Relaxed structures: Hf4CN

In Hf4CN, every N atom was replaced by B, O, P or As. Each began in the structure of Hf4CN, and the atoms and the lattice relaxed within its symmetry.

Hf4CN (I41md), relaxed in PBEsol (our DFT code):
{"group": "I4_1md", "cell": {"a": 7.543, "c": 6.547}, "sites": [["C", "4a", 0, 0, 0.4939], ["Hf", "8b", 0, 0.2026, 0.7502], ["Hf", "8b", 0, 0.2045, 0.2444], ["N", "4a", 0, 0, 0.001]]}

Hf4CN (I41md), relaxed in MS0 (VASP):
{"group": "I4_1md", "cell": {"a": 7.55, "c": 6.553}, "sites": [["C", "4a", 0, 0, 0.4936], ["Hf", "8b", 0, 0.2027, 0.7505], ["Hf", "8b", 0, 0.2045, 0.244], ["N", "4a", 0, 0, 0.0013]]}

Hf4CN (I41md), relaxed in r2SCAN+rVV10 (our DFT code):
{"group": "I4_1md", "cell": {"a": 7.568, "c": 6.579}, "sites": [["C", "4a", 0, 0, 0.4934], ["Hf", "8b", 0, 0.2026, 0.7504], ["Hf", "8b", 0, 0.2045, 0.2441], ["N", "4a", 0, 0, 0.0015]]}

Hf4CB (I41md), relaxed in PBEsol (our DFT code):
{"group": "I4_1md", "cell": {"a": 7.691, "c": 6.809}, "sites": [["B", "4a", 0, 0, 0.9934], ["C", "4a", 0, 0, 0.5013], ["Hf", "8b", 0, 0.1996, 0.2538], ["Hf", "8b", 0, 0.2038, 0.7409]]}

Hf4CB (I41md), relaxed in MS0 (VASP):
{"group": "I4_1md", "cell": {"a": 7.698, "c": 6.833}, "sites": [["B", "4a", 0, 0, 0.9931], ["C", "4a", 0, 0, 0.5016], ["Hf", "8b", 0, 0.1992, 0.254], ["Hf", "8b", 0, 0.2032, 0.7407]]}

Hf4CB (I41md), relaxed in r2SCAN+rVV10 (our DFT code):
{"group": "I4_1md", "cell": {"a": 7.718, "c": 6.858}, "sites": [["B", "4a", 0, 0, 0.9931], ["C", "4a", 0, 0, 0.5017], ["Hf", "8b", 0, 0.1993, 0.2537], ["Hf", "8b", 0, 0.2032, 0.7409]]}

Hf4CO (I41md), relaxed in PBEsol (our DFT code):
{"group": "I4_1md", "cell": {"a": 7.545, "c": 6.513}, "sites": [["C", "4a", 0, 0, 0.4932], ["Hf", "8b", 0, 0.2054, 0.2473], ["Hf", "8b", 0, 0.2057, 0.7472], ["O", "4a", 0, 0, 0.0018]]}

Hf4CO (I41md), relaxed in MS0 (VASP):
{"group": "I4_1md", "cell": {"a": 7.549, "c": 6.517}, "sites": [["C", "4a", 0, 0, 0.493], ["Hf", "8b", 0, 0.2057, 0.2472], ["Hf", "8b", 0, 0.2061, 0.7472], ["O", "4a", 0, 0, 0.0021]]}

Hf4CO (I41md), relaxed in r2SCAN+rVV10 (our DFT code):
{"group": "I4_1md", "cell": {"a": 7.566, "c": 6.547}, "sites": [["C", "4a", 0, 0, 0.4929], ["Hf", "8b", 0, 0.2056, 0.2473], ["Hf", "8b", 0, 0.2057, 0.7473], ["O", "4a", 0, 0, 0.002]]}

Hf4CP (I41md), relaxed in PBEsol (our DFT code):
{"group": "I4_1md", "cell": {"a": 7.902, "c": 7.037}, "sites": [["C", "4a", 0, 0, 0.5066], ["Hf", "8b", 0, 0.1927, 0.2718], ["Hf", "8b", 0, 0.2108, 0.7232], ["P", "4a", 0, 0, 0.9874]]}

Hf4CP (I41md), relaxed in MS0 (VASP):
{"group": "I4_1md", "cell": {"a": 7.917, "c": 7.056}, "sites": [["C", "4a", 0, 0, 0.5071], ["Hf", "8b", 0, 0.1923, 0.273], ["Hf", "8b", 0, 0.2107, 0.7219], ["P", "4a", 0, 0, 0.9872]]}

Hf4CP (I41md), relaxed in r2SCAN+rVV10 (our DFT code):
{"group": "I4_1md", "cell": {"a": 7.93, "c": 7.075}, "sites": [["C", "4a", 0, 0, 0.5073], ["Hf", "8b", 0, 0.1928, 0.2724], ["Hf", "8b", 0, 0.2104, 0.7225], ["P", "4a", 0, 0, 0.987]]}

Hf4CAs (I41md), unstable to distortion according to a learned potential, relaxed in PBEsol (our DFT code):
{"group": "I4_1md", "cell": {"a": 7.985, "c": 7.237}, "sites": [["As", "4a", 0, 0, 0.9837], ["C", "4a", 0, 0, 0.5098], ["Hf", "8b", 0, 0.1886, 0.2811], ["Hf", "8b", 0, 0.2125, 0.7141]]}

Hf4CAs (I41md), unstable to distortion according to a learned potential, relaxed in MS0 (VASP):
{"group": "I4_1md", "cell": {"a": 7.991, "c": 7.245}, "sites": [["As", "4a", 0, 0, 0.9837], ["C", "4a", 0, 0, 0.5102], ["Hf", "8b", 0, 0.1883, 0.2818], ["Hf", "8b", 0, 0.2121, 0.7133]]}

Hf4CAs (I41md), unstable to distortion according to a learned potential, relaxed in r2SCAN+rVV10 (our DFT code):
{"group": "I4_1md", "cell": {"a": 8.013, "c": 7.274}, "sites": [["As", "4a", 0, 0, 0.9832], ["C", "4a", 0, 0, 0.5106], ["Hf", "8b", 0, 0.1887, 0.2817], ["Hf", "8b", 0, 0.212, 0.7135]]}

Hf4CB (I41md), held on the lattice of Hf4CN, relaxed in r2SCAN (our DFT code):
{"group": "I4_1md", "cell": {"a": 7.587, "c": 6.595}, "sites": [["B", "4a", 0, 0, 0.9931], ["C", "4a", 0, 0, 0.5015], ["Hf", "8b", 0, 0.2011, 0.2527], ["Hf", "8b", 0, 0.2051, 0.742]]}

Hf4CB (I41md), held on the lattice of Hf4CN, relaxed in PBEsol (our DFT code):
{"group": "I4_1md", "cell": {"a": 7.543, "c": 6.547}, "sites": [["B", "4a", 0, 0, 0.9933], ["C", "4a", 0, 0, 0.5011], ["Hf", "8b", 0, 0.2017, 0.2528], ["Hf", "8b", 0, 0.206, 0.742]]}

Hf4CB (I41md), held on the lattice of Hf4CN, relaxed in MS0 (VASP):
{"group": "I4_1md", "cell": {"a": 7.55, "c": 6.553}, "sites": [["B", "4a", 0, 0, 0.9929], ["C", "4a", 0, 0, 0.5014], ["Hf", "8b", 0, 0.2014, 0.2529], ["Hf", "8b", 0, 0.2056, 0.7419]]}

Hf4CB (I41md), held on the lattice of Hf4CN, relaxed in r2SCAN+rVV10 (our DFT code):
{"group": "I4_1md", "cell": {"a": 7.568, "c": 6.58}, "sites": [["B", "4a", 0, 0, 0.9931], ["C", "4a", 0, 0, 0.5015], ["Hf", "8b", 0, 0.2012, 0.2527], ["Hf", "8b", 0, 0.2053, 0.742]]}
